Relaxed structures: CuBSe2

In CuBSe2, one Cu atom in 8 was replaced by Ti, Cr or W. All runs used one cell of 32 atoms, in which the atoms and the lattice relaxed.

Ti substituting for Cu in CuBSe2 (I-42d), 1 in 8, spin-polarized, relaxed in r2SCAN (VASP):
{"group": "I-4", "cell": {"a": 7.563, "c": 19.257}, "sites": [["B", "4e", 0, 0, 0.2511], ["B", "4f", 0, 0.5, 0.5008], ["B", "8g", 0.2458, 0.2482, 0.8735], ["Cu", "2a", 0, 0, 0], ["Cu", "2c", 0, 0.5, 0.25], ["Cu", "2d", 0, 0.5, 0.75], ["Cu", "8g", 0.2485, 0.2505, 0.6243], ["Se", "8g", 0.0218, 0.776, 0.1886], ["Se", "8g", 0.0238, 0.7728, 0.6871], ["Se", "8g", 0.0242, 0.2732, 0.9376], ["Se", "8g", 0.0257, 0.2826, 0.4347], ["Ti", "2b", 0, 0, 0.5]]}

Ti substituting for Cu in CuBSe2 (I-42d), 1 in 8, spin-polarized, relaxed in PBEsol (VASP):
{"group": "I-4", "cell": {"a": 7.5, "c": 19.182}, "sites": [["B", "4e", 0, 0, 0.2511], ["B", "4f", 0, 0.5, 0.5012], ["B", "8g", 0.2455, 0.2477, 0.8734], ["Cu", "2a", 0, 0, 0], ["Cu", "2c", 0, 0.5, 0.25], ["Cu", "2d", 0, 0.5, 0.75], ["Cu", "8g", 0.2482, 0.2492, 0.6239], ["Se", "8g", 0.0205, 0.7749, 0.1884], ["Se", "8g", 0.023, 0.2722, 0.9375], ["Se", "8g", 0.0231, 0.7721, 0.6871], ["Se", "8g", 0.0258, 0.2819, 0.4351], ["Ti", "2b", 0, 0, 0.5]]}

Cr substituting for Cu in CuBSe2 (I-42d), 1 in 8, spin-polarized, relaxed in r2SCAN (VASP):
{"group": "I-4", "cell": {"a": 7.545, "c": 19.268}, "sites": [["B", "4e", 0, 0, 0.2508], ["B", "4f", 0, 0.5, 0.0004], ["B", "8g", 0.2476, 0.248, 0.8742], ["Cr", "2b", 0, 0, 0.5], ["Cu", "2a", 0, 0, 0], ["Cu", "2c", 0, 0.5, 0.25], ["Cu", "2d", 0, 0.5, 0.75], ["Cu", "8g", 0.2484, 0.7486, 0.8751], ["Se", "8g", 0.0225, 0.7752, 0.1883], ["Se", "8g", 0.0239, 0.2735, 0.9378], ["Se", "8g", 0.0243, 0.7731, 0.6872], ["Se", "8g", 0.0247, 0.2813, 0.4349]]}

Cr substituting for Cu in CuBSe2 (I-42d), 1 in 8, spin-polarized, relaxed in PBEsol (VASP):
{"group": "I-4", "cell": {"a": 7.478, "c": 19.212}, "sites": [["B", "4e", 0, 0, 0.2507], ["B", "4f", 0, 0.5, 0.0001], ["B", "8g", 0.2478, 0.2481, 0.8742], ["Cr", "2b", 0, 0, 0.5], ["Cu", "2a", 0, 0, 0], ["Cu", "2c", 0, 0.5, 0.25], ["Cu", "2d", 0, 0.5, 0.75], ["Cu", "8g", 0.2481, 0.2506, 0.6247], ["Se", "8g", 0.0213, 0.7741, 0.1881], ["Se", "8g", 0.023, 0.2726, 0.9377], ["Se", "8g", 0.0236, 0.7724, 0.6873], ["Se", "8g", 0.0242, 0.2799, 0.4354]]}

W substituting for Cu in CuBSe2 (I-42d), 1 in 8, spin-polarized, relaxed in r2SCAN (VASP):
{"group": "I-4", "cell": {"a": 7.511, "c": 19.431}, "sites": [["B", "4e", 0, 0, 0.2513], ["B", "4f", 0, 0.5, 0.5021], ["B", "8g", 0.2465, 0.2478, 0.8729], ["Cu", "2a", 0, 0, 0], ["Cu", "2c", 0, 0.5, 0.25], ["Cu", "2d", 0, 0.5, 0.75], ["Cu", "8g", 0.2485, 0.2504, 0.624], ["Se", "8g", 0.0211, 0.7749, 0.1883], ["Se", "8g", 0.0236, 0.2751, 0.4366], ["Se", "8g", 0.0237, 0.7722, 0.6875], ["Se", "8g", 0.025, 0.2726, 0.9374], ["W", "2b", 0, 0, 0.5]]}

W substituting for Cu in CuBSe2 (I-42d), 1 in 8, spin-polarized, relaxed in PBEsol (VASP):
{"group": "I-4", "cell": {"a": 7.451, "c": 19.369}, "sites": [["B", "4e", 0, 0, 0.2513], ["B", "4f", 0, 0.5, 0.5023], ["B", "8g", 0.2461, 0.2475, 0.8727], ["Cu", "2a", 0, 0, 0], ["Cu", "2c", 0, 0.5, 0.25], ["Cu", "2d", 0, 0.5, 0.75], ["Cu", "8g", 0.2477, 0.2498, 0.6234], ["Se", "8g", 0.0195, 0.7742, 0.1882], ["Se", "8g", 0.0229, 0.7715, 0.6874], ["Se", "8g", 0.024, 0.2755, 0.4365], ["Se", "8g", 0.0246, 0.2717, 0.9374], ["W", "2b", 0, 0, 0.5]]}
